Relaxed structures from a DFT study of Nb on In's site in InP (F-43m)

They can include metastable forms and reference structures, such as a clean host or a free molecule. Learned potentials proposed many of the starting structures, and made any amorphous part.

A periodic cell (In26NbP27, charge +2), relaxed in r2SCAN+rVV10:
54
Lattice="-8.8286 0 8.8286 0 8.8286 8.8286 -8.8286 8.8286 0" pbc="T T T"
In -5.857 5.866 0.04
In -2.966 2.972 0.057
In -5.884 2.958 2.948
In -2.967 0.051 2.967
In -0.053 2.972 2.962
In -8.79 5.863 2.973
In -2.955 5.892 2.954
In -5.866 8.802 2.962
P -4.412 4.409 4.416
P -7.361 7.364 4.426
P -10.292 10.291 4.43
In -5.859 0.052 5.86
In -8.776 2.969 5.868
In -2.943 2.956 5.883
In -11.762 5.904 5.896
In -5.876 5.889 5.872
In -0.039 5.867 5.856
In -8.825 8.83 5.905
In -2.966 8.798 5.866
In -5.903 11.772 5.9
P -7.361 4.435 7.361
P -10.296 7.36 7.36
P -4.429 7.363 7.363
P -13.224 10.291 7.362
P -7.359 10.297 7.36
P -10.289 13.23 7.365
In -5.864 2.972 8.771
In -8.828 5.912 8.829
In -2.972 5.864 8.784
In -11.751 8.83 8.83
In -5.906 8.831 8.827
In -8.827 11.755 8.829
Nb -8.82 17.599 8.838
P -16.283 10.232 10.194
P -10.296 4.436 10.297
P -13.229 7.365 10.296
P -7.359 7.36 10.299
P -10.297 10.298 10.298
P -4.431 10.292 10.298
P -13.251 13.237 10.311
P -7.364 13.23 10.293
P -10.264 16.237 10.255
In -5.896 5.903 11.76
In -8.831 8.831 11.752
In -11.758 11.771 11.754
P -10.295 7.365 13.232
P -13.242 10.333 13.245
P -7.362 10.292 13.229
P -16.173 13.237 13.235
P -13.242 16.177 13.243
P -10.315 13.234 13.253
P -13.234 13.236 16.174
P -16.225 16.24 16.227
P -10.19 10.213 16.306

A periodic cell (In26NbP27, atomic moments summing to 1.4 μB), relaxed in r2SCAN+rVV10:
54
Lattice="-8.8286 0 8.8286 0 8.8286 8.8286 -8.8286 8.8286 0" pbc="T T T"
In -2.933 2.941 0.008
In -2.939 0.008 2.939
In -5.883 2.95 2.947
In -8.827 5.885 2.948
P -4.413 4.418 4.416
P -7.355 7.359 4.416
P -10.299 10.301 4.418
In -5.888 0.007 5.889
In -8.824 2.941 5.895
In -2.945 2.95 5.883
In -11.77 5.892 5.887
In -5.885 5.893 5.884
In -8.829 8.834 5.885
In -5.89 11.777 5.89
P -7.356 4.422 7.356
P -10.298 7.359 7.358
P -4.417 7.361 7.356
P -13.238 10.3 7.357
P -7.358 10.299 7.358
P -10.299 13.239 7.357
In -5.895 2.942 8.82
In -14.708 5.886 8.833
In -8.828 5.894 8.828
In -2.947 5.888 8.823
In -11.771 8.834 8.828
In -5.886 8.835 8.829
In -8.828 11.775 8.829
Nb -8.824 17.613 8.833
P -16.238 10.255 10.246
P -10.299 4.423 10.302
P -13.238 7.36 10.304
P -7.358 7.36 10.3
P -10.298 10.299 10.3
P -4.417 10.301 10.302
P -13.249 13.237 10.299
P -7.355 13.239 10.302
P -10.269 16.213 10.267
In -8.834 2.942 11.762
In -11.771 5.893 11.773
In -5.888 5.893 11.769
In -14.716 8.839 11.77
In -8.828 8.835 11.772
In -11.768 11.777 11.765
P -10.301 7.361 13.243
P -13.241 10.316 13.244
P -7.355 10.301 13.242
P -16.184 13.237 13.238
P -10.303 13.236 13.25
P -13.242 16.189 13.243
In -8.832 5.888 14.71
In -11.768 8.839 14.719
P -10.243 10.251 16.245
P -13.235 13.236 16.185
P -16.216 16.213 16.219

A periodic cell (In26NbP27, charge -2), relaxed in r2SCAN+rVV10:
54
Lattice="-8.8286 0 8.8286 0 8.8286 8.8286 -8.8286 8.8286 0" pbc="T T T"
In -5.854 2.922 2.947
P -4.404 4.427 4.411
P -7.358 7.346 4.409
P -10.3 10.305 4.395
In -2.952 2.928 5.874
In -5.873 5.91 5.894
In -8.831 8.84 5.862
In -8.804 14.718 5.917
P -13.269 10.306 7.343
P -10.301 13.217 7.342
P -7.347 4.433 7.35
P -10.308 7.37 7.351
P -4.385 7.353 7.368
P -7.343 10.29 7.351
Nb -8.797 0.067 8.783
In -8.826 5.902 8.821
In -11.801 8.847 8.816
In -5.85 8.843 8.835
In -8.82 11.777 8.823
In -5.933 14.723 8.799
In -14.72 11.778 8.86
In -11.683 14.753 8.875
P -10.086 16.291 10.13
P -16.235 10.265 10.244
P -10.297 4.428 10.298
P -13.26 7.355 10.29
P -7.352 7.373 10.301
P -10.306 10.299 10.298
P -4.37 10.298 10.304
P -7.335 13.212 10.309
P -13.226 13.274 10.285
In -8.858 14.73 11.718
In -11.66 17.572 11.681
In -11.766 5.91 11.759
In -14.744 8.848 11.757
In -8.822 8.85 11.789
In -17.634 11.768 11.761
In -11.781 11.795 11.763
In -14.685 14.742 11.779
P -10.292 7.355 13.249
P -13.248 10.314 13.232
P -16.176 13.263 13.233
P -10.31 13.264 13.229
P -13.224 16.254 13.216
P -7.339 10.307 13.256
In -11.763 8.855 14.723
In -14.715 11.79 14.707
In -8.842 11.789 14.706
In -11.796 14.744 14.684
In -14.759 17.583 14.755
P -10.252 10.282 16.208
P -13.245 13.264 16.175
P -16.294 16.244 16.283
In -11.76 11.776 17.625

A periodic cell (In26NbP27, charge -2, atomic moments summing to 1.2 μB), relaxed in r2SCAN+rVV10:
54
Lattice="-8.8286 0 8.8286 0 8.8286 8.8286 -8.8286 8.8286 0" pbc="T T T"
In -5.883 8.833 2.949
P -4.412 4.408 4.416
P -7.36 7.343 4.407
P -10.31 10.285 4.389
In -5.888 5.889 5.893
In -8.83 8.838 5.867
In -2.942 8.825 5.883
In -11.786 11.735 5.876
In -8.802 14.733 5.944
P -13.275 10.283 7.347
P -10.313 13.212 7.343
P -7.357 4.403 7.357
P -4.398 7.339 7.367
P -10.304 7.36 7.354
P -7.347 10.293 7.356
Nb -8.842 0.172 8.815
In -8.831 5.886 8.826
In -11.793 8.837 8.825
In -5.862 8.836 8.835
In -8.825 11.78 8.831
In -2.963 11.772 8.809
In -5.945 14.73 8.802
In -14.707 11.763 8.854
In -11.706 14.732 8.86
P -10.088 16.257 10.103
P -10.3 4.404 10.301
P -13.256 7.343 10.295
P -7.353 7.357 10.303
P -16.191 10.267 10.308
P -10.304 10.294 10.305
P -4.378 10.278 10.316
P -7.337 13.21 10.321
P -13.237 13.263 10.305
In -8.85 14.731 11.718
In -11.664 17.528 11.68
In -11.769 5.89 11.765
In -8.824 8.837 11.79
In -5.868 11.73 11.785
In -17.637 11.77 11.788
In -11.779 11.781 11.78
In -14.688 14.738 11.797
P -13.238 10.301 13.247
P -10.315 13.271 13.232
P -13.245 16.258 13.242
P -10.292 7.339 13.252
P -7.342 10.28 13.273
P -16.175 13.265 13.252
In -14.703 11.781 14.708
In -8.846 11.779 14.684
In -11.8 14.739 14.687
In -14.814 17.529 14.814
P -10.314 10.302 16.159
P -13.249 13.267 16.177
P -16.388 16.256 16.392

A periodic cell (In26NbP27, charge -2, atomic moments summing to 2.3 μB), relaxed in r2SCAN+rVV10:
54
Lattice="-8.8286 0 8.8286 0 8.8286 8.8286 -8.8286 8.8286 0" pbc="T T T"
P -4.413 4.405 4.415
P -7.357 7.337 4.413
P -10.294 10.298 4.41
In -5.895 5.876 5.899
In -8.822 8.826 5.877
In -11.77 11.765 5.89
P -7.358 4.383 7.363
P -4.406 7.342 7.355
P -10.299 7.351 7.359
P -13.251 10.296 7.363
P -7.353 10.303 7.356
P -10.303 13.247 7.353
Nb -8.826 0.112 8.831
In -8.827 5.87 8.83
In -11.782 8.825 8.836
In -5.872 8.828 8.821
In -8.83 11.788 8.828
In -14.728 11.753 8.872
In -11.731 14.744 8.86
P -10.197 16.267 10.208
P -10.293 4.382 10.298
P -13.248 7.339 10.301
P -7.356 7.354 10.299
P -16.183 10.246 10.306
P -10.303 10.303 10.304
P -4.402 10.298 10.296
P -7.354 13.247 10.304
P -13.24 13.253 10.296
In -8.862 14.736 11.742
In -11.73 17.63 11.735
In -11.76 5.876 11.759
In -14.709 8.836 11.781
In -8.837 8.826 11.782
In -17.614 11.753 11.76
In -11.784 11.787 11.78
In -5.888 11.766 11.766
In -14.706 14.706 11.777
P -10.301 7.34 13.248
P -13.247 10.322 13.24
P -7.362 10.298 13.25
P -10.304 13.244 13.244
P -16.184 13.251 13.244
P -13.242 16.206 13.244
In -11.78 8.847 14.7
In -14.705 11.787 14.704
In -8.868 11.755 14.73
In -17.626 14.74 14.748
In -11.78 14.703 14.709
In -14.756 17.631 14.752
P -10.299 10.25 16.181
P -13.244 13.246 16.188
P -16.284 16.266 16.283
In -11.751 11.754 17.615
In -14.751 14.74 17.625

A periodic cell (In26NbP27, charge -4), relaxed in r2SCAN+rVV10:
54
Lattice="-8.8286 0 8.8286 0 8.8286 8.8286 -8.8286 8.8286 0" pbc="T T T"
P -4.41 4.392 4.419
P -7.341 7.34 4.414
P -10.313 10.283 4.38
In -5.881 5.877 5.91
In -8.831 8.835 5.854
In -2.945 8.772 5.877
In -11.78 11.721 5.891
P -13.293 10.276 7.346
P -10.32 13.219 7.34
P -7.345 4.38 7.367
P -4.383 7.31 7.392
P -10.305 7.351 7.353
P -7.346 10.292 7.353
Nb -8.928 0.266 8.74
In -8.829 5.866 8.826
In -11.807 8.836 8.824
In -5.851 8.834 8.828
In -8.825 11.796 8.831
In -14.723 11.712 8.919
In -11.65 14.76 8.933
P -9.981 16.337 10.054
P -16.254 10.17 10.249
P -10.29 4.383 10.313
P -13.254 7.346 10.31
P -7.35 7.351 10.303
P -10.305 10.292 10.307
P -4.358 10.269 10.311
P -7.324 13.211 10.327
P -13.237 13.261 10.296
In -11.619 17.482 11.648
In -8.857 14.766 11.703
In -11.758 5.881 11.767
In -8.828 8.834 11.8
In -14.723 8.868 11.77
In -17.575 11.721 11.777
In -5.868 11.707 11.78
In -11.789 11.782 11.79
In -14.667 14.729 11.812
P -10.319 13.292 13.208
P -13.251 16.297 13.234
P -10.268 7.308 13.262
P -13.226 10.29 13.256
P -7.343 10.273 13.286
P -16.178 13.263 13.251
In -14.69 11.782 14.698
In -8.864 11.794 14.666
In -11.819 14.746 14.665
In -17.564 14.755 14.826
In -14.851 17.478 14.858
P -10.393 10.344 16.081
P -13.274 13.294 16.173
P -16.456 16.341 16.494
In -11.81 11.792 17.614
In -14.792 14.778 17.614

A periodic cell (In26NbP27, charge -3, atomic moments summing to 0.6 μB), relaxed in r2SCAN+rVV10:
54
Lattice="-8.8286 0 8.8286 0 8.8286 8.8286 -8.8286 8.8286 0" pbc="T T T"
In -5.911 8.848 2.949
P -4.403 4.411 4.413
P -7.351 7.335 4.412
P -10.305 10.29 4.376
In -5.866 5.901 5.905
In -8.825 8.843 5.85
In -2.95 8.822 5.885
In -11.772 11.737 5.875
In -8.801 14.725 5.941
P -10.306 7.367 7.346
P -13.286 10.3 7.341
P -7.339 10.292 7.349
P -10.314 13.221 7.344
P -7.342 4.408 7.353
P -4.372 7.333 7.386
Nb -8.82 0.209 8.733
In -8.823 5.891 8.814
In -5.843 8.841 8.829
In -11.802 8.85 8.812
In -8.815 11.789 8.82
In -5.953 14.737 8.81
In -14.714 11.761 8.894
In -11.642 14.785 8.928
P -9.949 16.34 10.044
P -10.295 4.411 10.294
P -13.262 7.358 10.294
P -7.351 7.367 10.299
P -16.223 10.236 10.276
P -10.305 10.303 10.296
P -4.349 10.278 10.306
P -7.329 13.206 10.329
P -13.228 13.281 10.288
In -11.604 17.496 11.629
In -8.867 14.756 11.708
In -11.768 5.898 11.755
In -8.822 8.851 11.788
In -5.848 11.721 11.776
In -17.619 11.758 11.774
In -11.79 11.793 11.772
In -14.671 14.746 11.793
P -10.289 7.343 13.248
P -13.236 10.302 13.235
P -16.172 13.271 13.239
P -10.326 13.284 13.217
P -13.231 16.291 13.215
P -7.34 10.295 13.271
In -14.698 11.784 14.698
In -8.856 11.805 14.676
In -11.813 14.755 14.669
In -14.804 17.529 14.803
P -10.332 10.322 16.13
P -13.261 13.288 16.169
P -16.371 16.259 16.369
In -11.793 11.786 17.614

A periodic cell (In26NbP27, charge -1, atomic moments summing to 1.8 μB), relaxed in r2SCAN+rVV10:
54
Lattice="-8.8286 0 8.8286 0 8.8286 8.8286 -8.8286 8.8286 0" pbc="T T T"
In -5.882 2.94 2.942
In -5.878 8.835 2.956
P -4.413 4.411 4.416
P -7.353 7.351 4.418
P -10.3 10.297 4.412
In -2.945 2.941 5.887
In -5.889 5.884 5.893
In -8.825 8.833 5.881
P -7.358 4.399 7.358
P -10.299 7.357 7.36
P -4.411 7.351 7.357
P -13.25 10.297 7.359
P -7.355 10.303 7.359
P -10.303 13.244 7.354
Nb -8.841 0.069 8.817
In -8.83 5.88 8.827
In -11.779 8.833 8.833
In -5.879 8.832 8.825
In -8.828 11.786 8.83
In -11.748 14.741 8.847
In -14.727 11.755 8.854
P -10.208 16.247 10.225
P -10.297 4.398 10.301
P -13.244 7.353 10.306
P -7.358 7.356 10.298
P -16.202 10.226 10.289
P -10.301 10.303 10.301
P -4.405 10.294 10.301
P -13.242 13.244 10.297
P -7.351 13.243 10.308
In -11.74 17.632 11.744
In -11.767 5.884 11.765
In -8.832 8.833 11.775
In -17.634 11.756 11.766
In -11.776 11.779 11.779
In -14.711 14.714 11.774
In -8.841 14.736 11.758
P -10.299 7.349 13.242
P -13.238 10.308 13.247
P -7.354 10.295 13.246
P -16.184 13.244 13.245
P -10.303 13.246 13.243
P -13.242 16.196 13.244
In -11.778 8.83 14.702
In -14.705 11.778 14.71
In -8.847 11.764 14.71
In -17.639 14.74 14.735
In -11.775 14.713 14.711
In -14.745 17.632 14.744
P -10.298 10.255 16.18
P -13.241 13.245 16.186
P -16.263 16.247 16.276
In -11.767 11.762 17.635
In -14.731 14.735 17.645

A periodic cell (In26NbP27, charge +1, atomic moments summing to 0.7 μB), relaxed in r2SCAN+rVV10:
54
Lattice="-8.8286 0 8.8286 0 8.8286 8.8286 -8.8286 8.8286 0" pbc="T T T"
In -2.936 2.948 0.035
In -5.853 5.864 0.026
In -8.81 5.885 2.949
In -5.881 8.823 2.949
In -2.955 0.033 2.956
In -5.888 2.954 2.951
In -0.03 2.959 2.954
In -2.947 5.894 2.952
P -4.412 4.413 4.415
P -7.362 7.364 4.418
P -10.292 10.294 4.425
In -5.876 0.032 5.875
In -8.801 2.957 5.876
In -2.941 2.953 5.878
In -11.766 5.897 5.894
In -5.883 5.892 5.874
In -0.021 5.884 5.878
In -8.825 8.832 5.899
In -2.945 8.822 5.881
In -5.89 11.774 5.899
P -7.362 4.43 7.354
P -10.298 7.36 7.36
P -4.425 7.362 7.353
P -13.232 10.299 7.356
P -7.355 10.299 7.362
P -10.295 13.234 7.36
In -5.891 2.951 8.795
In -8.829 5.902 8.828
In -2.972 5.869 8.8
In -11.764 8.834 8.827
In -5.892 8.833 8.83
In -8.828 11.766 8.828
Nb -8.82 17.599 8.834
P -16.259 10.247 10.214
P -10.295 16.226 10.239
P -10.294 4.431 10.305
P -13.231 7.363 10.304
P -7.358 7.359 10.298
P -10.299 10.3 10.297
P -4.426 10.299 10.304
P -13.258 13.232 10.299
P -7.36 13.234 10.298
In -5.891 5.897 11.762
In -8.832 8.832 11.758
In -11.768 11.775 11.756
P -10.294 7.363 13.24
P -13.24 10.322 13.244
P -7.364 10.294 13.235
P -16.175 13.241 13.244
P -10.31 13.24 13.242
P -13.243 16.182 13.245
P -13.222 13.227 16.185
P -16.193 16.219 16.246
P -10.22 10.236 16.283

A periodic cell (In63NbP64, charge +2), relaxed in r2SCAN+rVV10:
128
Lattice="-11.7714 0 11.7714 0 11.7714 11.7714 -11.7714 11.7714 0" pbc="T T T"
In -2.964 2.963 0.046
In -5.884 5.885 0.005
In -8.81 8.81 0.036
In -2.961 0.037 2.96
In -5.897 2.953 2.952
In -0.045 2.963 2.962
In -8.822 5.878 2.95
In -2.954 5.898 2.953
In -11.735 8.809 2.962
In -5.878 8.822 2.951
In -8.807 11.729 2.964
P -4.415 4.415 4.414
P -7.358 7.358 4.413
P -10.307 10.305 4.428
P -13.241 13.238 4.427
In -5.886 0.004 5.885
In -8.82 2.952 5.876
In -2.951 2.952 5.894
In -11.767 5.884 5.888
In -5.886 5.887 5.885
In -0.006 5.885 5.883
In -14.712 8.832 5.894
In -8.821 8.822 5.893
In -2.952 8.822 5.877
In -11.773 11.773 5.911
In -5.886 11.768 5.886
In -8.832 14.714 5.894
P -7.357 4.415 7.356
P -10.306 7.36 7.357
P -4.414 7.357 7.357
P -13.246 10.299 7.362
P -7.36 10.308 7.358
P -16.185 13.238 7.357
P -10.299 13.246 7.362
P -13.238 16.185 7.357
In -8.81 0.037 8.81
In -11.726 2.964 8.808
In -5.876 2.952 8.819
In -14.712 5.896 8.832
In -8.819 5.897 8.817
In -2.95 5.878 8.82
In -17.649 8.832 8.831
In -11.771 8.835 8.832
In -5.896 8.822 8.819
In -0.038 8.81 8.809
In -2.966 11.727 8.806
In -14.71 11.775 8.832
In -8.834 11.773 8.833
In -11.774 14.711 8.833
In -5.896 14.714 8.832
In -8.831 17.649 8.83
P -10.304 4.432 10.305
P -13.245 7.365 10.298
P -7.359 7.36 10.305
P -16.181 10.3 10.297
P -10.302 10.303 10.3
P -4.431 10.304 10.307
P -19.115 13.238 10.301
P -13.242 13.242 10.301
P -7.363 13.246 10.299
P -16.185 16.185 10.305
P -10.299 16.181 10.297
P -13.239 19.116 10.304
In -8.81 2.962 11.727
In -2.962 8.81 11.734
Nb -11.773 0.004 11.77
In -11.772 5.915 11.771
In -5.888 5.885 11.766
In -14.711 8.835 11.772
In -8.833 8.835 11.769
In -17.632 11.773 11.77
In -11.772 11.772 11.771
In -5.913 11.773 11.772
In -14.71 14.712 11.768
In -8.834 14.712 11.773
In -11.772 17.633 11.771
P -13.239 4.433 13.239
P -16.185 7.361 13.237
P -10.299 7.365 13.244
P -19.114 10.305 13.235
P -13.242 10.303 13.241
P -7.364 10.299 13.245
P -22.152 13.163 13.164
P -16.181 13.246 13.243
P -10.302 13.242 13.241
P -4.43 13.238 13.241
P -19.141 16.175 13.249
P -13.245 16.181 13.244
P -7.359 16.185 13.237
P -16.179 19.137 13.248
P -10.305 19.116 13.237
P -13.164 22.15 13.164
In -8.832 5.896 14.71
In -11.774 8.835 14.71
In -5.895 8.832 14.71
In -14.71 11.773 14.709
In -8.833 11.775 14.71
In -17.649 14.714 14.71
In -11.77 14.712 14.709
In -14.713 17.649 14.711
P -13.238 7.361 16.184
P -16.184 10.308 16.184
P -10.298 10.299 16.18
P -13.244 13.246 16.18
P -7.359 13.237 16.185
P -19.138 13.252 16.176
P -22.065 16.176 16.173
P -16.188 16.188 16.187
P -10.306 16.185 16.184
P -19.128 19.128 16.185
P -13.25 19.136 16.179
P -16.177 22.064 16.176
In -8.831 8.832 17.647
In -11.771 11.773 17.631
In -14.712 14.714 17.647
In -17.658 17.66 17.656
P -13.236 10.305 19.113
P -10.303 13.237 19.114
P -16.176 13.252 19.138
P -19.127 16.188 19.126
P -13.251 16.175 19.141
P -22.065 19.136 19.135
P -16.187 19.127 19.128
P -19.137 22.065 19.136
P -16.174 16.175 22.065
P -19.136 19.136 22.065
P -13.164 13.163 22.151
P -22.151 22.151 22.15

A periodic cell (In63NbP64, atomic moments summing to 1.4 μB), relaxed in r2SCAN+rVV10:
128
Lattice="-11.7714 0 11.7714 0 11.7714 11.7714 -11.7714 11.7714 0" pbc="T T T"
In -2.929 2.929 0
In -5.88 5.88 0.002
In -5.883 2.942 2.943
In 0.001 2.93 2.929
In -8.829 5.887 2.943
In -2.943 5.886 2.943
In -5.888 8.832 2.943
P -4.414 4.413 4.415
P -7.357 7.356 4.415
P -10.302 10.298 4.411
P -13.243 13.239 4.41
In -5.886 -0.001 5.886
In -8.83 2.942 5.89
In -2.942 2.942 5.882
In -11.771 5.88 5.892
In -5.886 5.887 5.886
In -0.001 5.882 5.88
In -14.713 8.829 5.887
In -8.83 8.832 5.882
In -2.942 8.832 5.889
In -11.772 11.771 5.882
In -5.885 11.774 5.887
In -8.831 14.714 5.886
P -7.357 4.413 7.358
P -10.299 7.357 7.356
P -4.414 7.356 7.358
P -13.242 10.3 7.357
P -7.358 10.299 7.357
P -16.186 13.242 7.356
P -10.302 13.24 7.357
P -13.244 16.183 7.356
In -11.772 2.93 8.843
In -5.889 2.942 8.829
In -14.712 5.885 8.831
In -8.83 5.886 8.828
In -2.943 5.887 8.829
In -17.656 8.829 8.831
In -11.772 8.829 8.828
In -5.884 8.832 8.828
In -14.715 11.773 8.828
In -8.829 11.773 8.828
In -2.934 11.774 8.838
In -11.772 14.715 8.828
In -5.886 14.713 8.831
In -8.831 17.657 8.831
P -10.299 4.413 10.3
P -13.241 7.357 10.302
P -7.357 7.357 10.298
P -16.186 10.3 10.301
P -10.3 10.298 10.3
P -4.412 10.297 10.301
P -19.131 13.239 10.3
P -13.243 13.241 10.3
P -7.357 13.24 10.303
P -16.187 16.183 10.299
P -10.302 16.183 10.302
P -13.243 19.128 10.3
In -8.842 2.929 11.771
In -11.772 5.884 11.771
In -5.892 5.881 11.77
In -14.715 8.829 11.772
In -8.828 8.829 11.771
In -17.661 11.771 11.771
In -11.772 11.771 11.771
In -5.883 11.771 11.772
In -14.715 14.715 11.77
In -8.829 14.715 11.772
In -11.772 17.661 11.771
In -14.709 20.604 11.775
In -8.833 20.603 11.768
Nb -11.77 23.527 11.773
P -13.244 4.413 13.245
P -16.186 7.357 13.246
P -10.302 7.357 13.242
P -19.131 10.297 13.243
P -13.243 10.299 13.244
P -7.358 10.3 13.242
P -22.12 13.19 13.194
P -16.185 13.24 13.241
P -10.3 13.241 13.244
P -4.412 13.24 13.244
P -19.138 16.175 13.241
P -13.241 16.183 13.241
P -7.356 16.183 13.245
P -16.187 19.125 13.24
P -10.299 19.127 13.244
P -13.198 22.11 13.199
In -8.831 5.885 14.711
In -11.772 8.829 14.715
In -5.887 8.829 14.712
In -20.608 11.775 14.706
In -14.714 11.773 14.715
In -8.828 11.773 14.716
In -17.658 14.713 14.711
In -11.771 14.715 14.715
In -14.713 17.656 14.712
In -11.777 20.602 14.71
In -14.705 23.538 14.704
P -13.244 7.357 16.188
P -16.185 10.299 16.187
P -10.301 10.3 16.187
P -19.133 13.242 16.182
P -13.241 13.24 16.187
P -7.357 13.242 16.188
P -22.073 16.175 16.177
P -16.186 16.184 16.185
P -10.299 16.183 16.188
P -19.129 19.125 16.184
P -13.241 19.124 16.188
P -16.182 22.07 16.183
In -8.83 8.829 17.656
In -11.771 11.771 17.661
In -14.713 14.713 17.657
In -17.657 17.657 17.657
P -13.241 10.298 19.133
P -16.18 13.242 19.135
P -10.299 13.239 19.133
P -19.129 16.184 19.13
P -13.242 16.174 19.139
P -22.073 19.125 19.128
P -16.185 19.125 19.13
P -19.132 22.07 19.132
In -23.538 20.604 20.606
In -20.61 23.538 20.61
P -13.192 13.188 22.123
P -16.176 16.174 22.074
P -19.127 19.124 22.075
P -22.115 22.11 22.117

A periodic cell (In63NbP64, charge +1, atomic moments summing to 0.7 μB), relaxed in r2SCAN+rVV10:
128
Lattice="-11.7714 0 11.7714 0 11.7714 11.7714 -11.7714 11.7714 0" pbc="T T T"
In -2.95 2.949 0.024
In -5.882 5.883 0.016
In -8.809 8.813 0.02
In -2.945 0.014 2.943
In -0.021 2.946 2.95
In -8.826 5.884 2.949
In -11.753 8.824 2.945
In -8.827 11.754 2.943
In -5.89 2.945 2.953
In -2.943 5.891 2.953
In -5.881 8.827 2.95
P -4.414 4.415 4.417
P -7.358 7.359 4.415
P -10.31 10.309 4.416
P -13.239 13.234 4.418
In -5.887 0.005 5.886
In -8.828 2.944 5.887
In -2.945 2.945 5.885
In -11.765 5.886 5.883
In -5.887 5.888 5.886
In -0.006 5.886 5.888
In -14.713 8.829 5.886
In -8.83 8.83 5.882
In -2.942 8.829 5.889
In -11.772 11.773 5.902
In -5.886 11.763 5.886
In -8.83 14.714 5.886
P -7.358 4.415 7.355
P -10.304 7.363 7.354
P -4.414 7.359 7.356
P -13.246 10.298 7.359
P -7.364 10.301 7.356
P -16.182 13.241 7.356
P -10.297 13.246 7.36
P -13.243 16.181 7.358
In -8.828 0.013 8.829
In -11.751 2.946 8.822
In -5.883 2.945 8.819
In -14.714 5.887 8.833
In -8.829 5.891 8.819
In -2.946 5.884 8.822
In -17.651 8.825 8.83
In -11.772 8.832 8.831
In -5.892 8.827 8.821
In -0.018 8.823 8.826
In -14.713 11.774 8.831
In -8.831 11.773 8.832
In -2.944 11.753 8.828
In -11.772 14.713 8.832
In -5.886 14.716 8.835
In -8.824 17.651 8.831
P -10.305 4.422 10.3
P -13.245 7.36 10.299
P -7.364 7.36 10.296
P -16.183 10.298 10.298
P -10.301 10.302 10.3
P -4.426 10.304 10.299
P -19.122 13.239 10.298
P -13.242 13.243 10.3
P -7.358 13.246 10.299
P -16.184 16.182 10.295
P -10.297 16.184 10.299
P -13.242 19.122 10.303
In -8.822 2.95 11.748
In -11.772 5.898 11.771
In -5.89 5.884 11.756
In -14.712 8.832 11.773
In -8.832 8.832 11.77
In -2.962 8.815 11.751
In -17.645 11.773 11.77
In -11.772 11.772 11.771
In -5.898 11.773 11.773
In -14.713 14.713 11.768
In -8.83 14.713 11.774
In -11.772 17.645 11.771
Nb -11.771 23.537 11.772
P -13.239 4.422 13.244
P -16.179 7.36 13.247
P -10.298 7.36 13.244
P -19.117 10.304 13.243
P -13.242 10.302 13.243
P -7.36 10.298 13.245
P -22.13 13.194 13.163
P -16.184 13.247 13.243
P -10.301 13.243 13.243
P -4.422 13.239 13.245
P -19.133 16.184 13.237
P -13.247 16.184 13.243
P -7.36 16.181 13.248
P -16.191 19.125 13.242
P -10.302 19.121 13.24
P -13.194 22.114 13.162
In -8.829 5.888 14.71
In -11.772 8.832 14.711
In -5.893 8.826 14.712
In -14.713 11.773 14.71
In -8.831 11.773 14.712
In -17.657 14.717 14.709
In -11.772 14.714 14.71
In -14.719 17.652 14.711
P -13.239 7.363 16.188
P -16.179 10.301 16.186
P -10.297 10.298 16.184
P -19.135 13.243 16.176
P -13.246 13.246 16.183
P -7.362 13.241 16.188
P -22.071 16.181 16.179
P -16.188 16.182 16.188
P -10.301 16.181 16.184
P -19.131 19.125 16.188
P -13.247 19.132 16.175
P -16.181 22.068 16.177
In -11.772 11.773 17.641
In -8.831 8.829 17.657
In -14.713 14.713 17.657
In -17.657 17.656 17.657
P -13.234 10.308 19.127
P -16.18 13.243 19.138
P -10.304 13.233 19.126
P -19.125 16.182 19.127
P -13.243 16.181 19.135
P -22.067 19.132 19.139
P -16.183 19.125 19.126
P -19.134 22.068 19.139
P -16.181 16.184 22.078
P -19.123 19.124 22.072
P -13.184 13.192 22.154
P -22.121 22.112 22.154

A periodic cell (In26NbP27, charge +2), relaxed in HSE06:
54
Lattice="-8.8286 0 8.8286 0 8.8286 8.8286 -8.8286 8.8286 0" pbc="T T T"
In -5.864 5.872 0.043
In -2.959 2.966 0.054
In -5.883 2.955 2.947
In -2.95 5.891 2.95
In -2.967 0.057 2.967
In -0.05 2.966 2.957
In -8.79 5.872 2.965
In -5.875 8.804 2.953
P -4.413 4.414 4.416
P -7.359 7.365 4.423
P -10.289 10.292 4.43
In -5.86 0.058 5.861
In -8.78 2.963 5.874
In -2.944 2.954 5.881
In -11.763 5.897 5.894
In -5.88 5.89 5.878
In -0.043 5.872 5.863
In -8.824 8.83 5.905
In -2.955 8.8 5.875
In -5.897 11.771 5.895
P -7.364 4.431 7.364
P -10.3 7.358 7.357
P -4.425 7.366 7.36
P -13.224 10.293 7.366
P -7.356 10.302 7.357
P -10.291 13.229 7.364
In -5.869 2.966 8.775
In -8.829 5.912 8.828
In -2.965 5.871 8.782
In -11.751 8.83 8.832
In -5.906 8.831 8.825
In -8.828 11.756 8.829
Nb -8.819 17.587 8.837
P -16.299 10.22 10.179
P -10.26 16.253 10.249
P -10.292 4.432 10.294
P -13.232 7.366 10.299
P -7.356 7.359 10.302
P -10.3 10.302 10.301
P -4.43 10.293 10.293
P -13.245 13.238 10.302
P -7.363 13.231 10.296
In -5.894 5.897 11.762
In -8.833 8.832 11.752
In -11.762 11.77 11.761
P -10.297 7.367 13.234
P -13.242 10.315 13.244
P -7.366 10.294 13.229
P -16.181 13.239 13.24
P -10.304 13.236 13.248
P -13.242 16.18 13.244
P -13.238 13.237 16.182
P -16.23 16.253 16.23
P -10.174 10.201 16.322
